Relaxed structures: BeHg3Te4

In BeHg3Te4, every Te atom was replaced by S or Se. Each began in the structure of BeHg3Te4, and the atoms and the lattice relaxed within its symmetry.

BeHg3Te4 (I-42m), relaxed in rVV10 (our DFT code):
{"group": "I-42m", "cell": {"a": 6.418, "c": 12.748}, "sites": [["Be", "2b", 0, 0, 0.5], ["Hg", "2a", 0, 0, 0], ["Hg", "4d", 0, 0.5, 0.25], ["Te", "8i", 0.2214, 0.2214, 0.613]]}

BeHg3Te4 (I-42m), relaxed in r2SCAN+SOC (our DFT code):
{"group": "I-42m", "cell": {"a": 6.322, "c": 12.568}, "sites": [["Be", "2b", 0, 0, 0.5], ["Hg", "2a", 0, 0, 0], ["Hg", "4d", 0, 0.5, 0.25], ["Te", "8i", 0.2245, 0.2245, 0.6142]]}

BeHg3Te4 (I-42m), relaxed in MS0 (VASP):
{"group": "I-42m", "cell": {"a": 6.273, "c": 12.491}, "sites": [["Be", "2b", 0, 0, 0.5], ["Hg", "2a", 0, 0, 0], ["Hg", "4d", 0, 0.5, 0.25], ["Te", "8i", 0.2258, 0.2258, 0.6149]]}

BeHg3Te4 (I-42m), relaxed in r2SCANh (our DFT code):
{"group": "I-42m", "cell": {"a": 6.321, "c": 12.565}, "sites": [["Be", "2b", 0, 0, 0.5], ["Hg", "2a", 0, 0, 0], ["Hg", "4d", 0, 0.5, 0.25], ["Te", "8i", 0.2243, 0.2243, 0.6141]]}

BeHg3S4 (I-42m), relaxed in rVV10 (our DFT code):
{"group": "I-42m", "cell": {"a": 5.728, "c": 11.313}, "sites": [["Be", "2b", 0, 0, 0.5], ["Hg", "2a", 0, 0, 0], ["Hg", "4d", 0, 0.5, 0.25], ["S", "8i", 0.2139, 0.2139, 0.609]]}

BeHg3S4 (I-42m), relaxed in MS0 (VASP):
{"group": "I-42m", "cell": {"a": 5.654, "c": 11.194}, "sites": [["Be", "2b", 0, 0, 0.5], ["Hg", "2a", 0, 0, 0], ["Hg", "4d", 0, 0.5, 0.25], ["S", "8i", 0.2163, 0.2163, 0.6101]]}

BeHg3S4 (I-42m), relaxed in r2SCANh (our DFT code):
{"group": "I-42m", "cell": {"a": 5.647, "c": 11.167}, "sites": [["Be", "2b", 0, 0, 0.5], ["Hg", "2a", 0, 0, 0], ["Hg", "4d", 0, 0.5, 0.25], ["S", "8i", 0.2169, 0.2169, 0.6103]]}
